Computed properties of Au4PF (P-43m)

Au4PF was derived from Ag4NF (P-43m; itself made from Cu2O by substitution) by replacing Ag by Au, then replacing N by P.

Method
We optimised the atoms and lattice with plane-wave PBEsol in VASP, keeping the symmetry. We then ran the hybrid r2SCANh (VASP) on the result. For comparison we relaxed it with the machine-learned potential PET-MAD-S 1.6.

Computing times, on virtual CPUs of a shared server
Method | k-points | One run
PBEsol (VASP) | 6×6×6 | not given
r2SCAN (Quantum ESPRESSO) | 6×6×6 | 3.3 min on 6 CPUs
r2SCANh (VASP) | 3×3×3 | not given
PET-MAD-S 1.6 | n/a | under 1 s on 1 CPU
One run is the wall time to compute the 6-atom cell from scratch, at fixed geometry with those k-points, plus any analysis of its bands, orbitals and charges, which differs between methods.

A machine-learned potential finds that this structure, once disturbed, distorts and gains at least 114 meV per atom. The formation energy's elemental references include orthorhombic P.

Properties
Property | Method and value
Band gap (eV) | PBEsol gives 0.40, r2SCANh gives 1.37
Formation energy (eV/atom) | PBEsol gives 0.049, PET-MAD-S 1.6 gives −0.090
Volume per atom (Å³) | PBEsol gives 21.90, PET-MAD-S 1.6 gives 22.44
Harmonic-mean electron mass (m_e) | PBEsol gives 0.143
Harmonic-mean hole mass (m_e) | PBEsol gives 0.22
Highest TO phonon at Γ (cm⁻¹) | PBEsol gives 467, PET-MAD-S 1.6 gives 444

In PBEsol the gap is direct; the valence edge is mainly Au d and Au s. Local-orbital PBE in the program GPAW disagrees on the harmonic-mean hole mass, giving 0.44 m_e.

Stability
At 0 K, PBEsol finds it unstable against strain. In PBEsol it is unstable against its elements.

Structure
The crystal is cubic (P-43m). Its primitive cell in extended XYZ format, in Å:
6
Lattice="5.0838 0 0 0 5.0838 0 0 0 5.0838" pbc="T T T"
P 0 0 0
F 2.542 2.542 2.542
Au 1.271 1.271 3.813
Au 3.813 1.271 1.271
Au 1.271 3.813 1.271
Au 3.813 3.813 3.813